Relaxed structures: TiO2

In TiO2, every Ti atom was replaced by Zr or Hf. Each began in the structure of TiO2, and the atoms and the lattice relaxed within its symmetry.

ZrO2 (P21/c), held on the lattice of TiO2, relaxed in PBEsol (VASP):
{"group": "P2_1/c", "cell": {"a": 4.784, "b": 4.867, "c": 5.004, "beta": 100.04}, "sites": [["O", "4e", 0.1075, 0.093, 0.7803], ["O", "4e", 0.4401, 0.7377, 0.9931], ["Zr", "4e", 0.2766, 0.0383, 0.2096]]}
